Relaxed structures: Bi7AsSe4

One point defect at a time was put into Bi7AsSe4: Se vacancy (site 1 of 4); As-on-Bi antisite (site 2 of 7). The perfect cell has 36 atoms. Its lattice was held, and the atoms relaxed.

Bi7AsSe4 (P3m1), relaxed in PBE (VASP):
{"group": "P3m1", "cell": {"a": 4.183, "c": 24.395}, "sites": [["As", "1a", 0, 0, 0.8722], ["Bi", "1a", 0, 0, 0.1284], ["Bi", "1b", "1/3", "2/3", 0.0494], ["Bi", "1b", "1/3", "2/3", 0.2934], ["Bi", "1b", "1/3", "2/3", 0.5465], ["Bi", "1c", "2/3", "1/3", 0.4636], ["Bi", "1c", "2/3", "1/3", 0.7118], ["Bi", "1c", "2/3", "1/3", 0.9324], ["Se", "1a", 0, 0, 0.363], ["Se", "1a", 0, 0, 0.638], ["Se", "1b", "1/3", "2/3", 0.7803], ["Se", "1c", "2/3", "1/3", 0.221]]}

A neutral Se vacancy (site 1 of 4) in Bi7AsSe4 (P3m1), 36-atom cell, relaxed in PBE (VASP):
{"group": "P31m", "cell": {"a": 7.246, "c": 24.395}, "sites": [["As", "3c", 0, 0.3337, 0.1249], ["Bi", "1a", 0, 0, 0.4637], ["Bi", "1a", 0, 0, 0.7074], ["Bi", "1a", 0, 0, 0.949], ["Bi", "2b", "1/3", "2/3", 0.4596], ["Bi", "2b", "1/3", "2/3", 0.7072], ["Bi", "2b", "1/3", "2/3", 0.9499], ["Bi", "3c", 0, 0.3342, 0.8715], ["Bi", "3c", 0, 0.6442, 0.2885], ["Bi", "3c", 0, 0.6618, 0.5398], ["Bi", "3c", 0, 0.6655, 0.0646], ["Se", "2b", "1/3", "2/3", 0.2181], ["Se", "3c", 0, 0.3314, 0.6376], ["Se", "3c", 0, 0.346, 0.3576], ["Se", "3c", 0, 0.666, 0.7791]]}

A neutral As-on-Bi antisite (site 2 of 7) in Bi7AsSe4 (P3m1), 36-atom cell, relaxed in PBE (VASP):
{"group": "P31m", "cell": {"a": 7.246, "c": 24.395}, "sites": [["As", "1a", 0, 0, 0.5188], ["As", "3c", 0, 0.6654, 0.1292], ["Bi", "1a", 0, 0, 0.0691], ["Bi", "1a", 0, 0, 0.2909], ["Bi", "2b", "1/3", "2/3", 0.0687], ["Bi", "2b", "1/3", "2/3", 0.2901], ["Bi", "2b", "1/3", "2/3", 0.5385], ["Bi", "3c", 0, 0.3241, 0.4571], ["Bi", "3c", 0, 0.3319, 0.9496], ["Bi", "3c", 0, 0.3353, 0.7044], ["Bi", "3c", 0, 0.6682, 0.8697], ["Se", "1a", 0, 0, 0.7792], ["Se", "2b", "1/3", "2/3", 0.7773], ["Se", "3c", 0, 0.3368, 0.2216], ["Se", "3c", 0, 0.662, 0.6352], ["Se", "3c", 0, 0.6701, 0.3641]]}
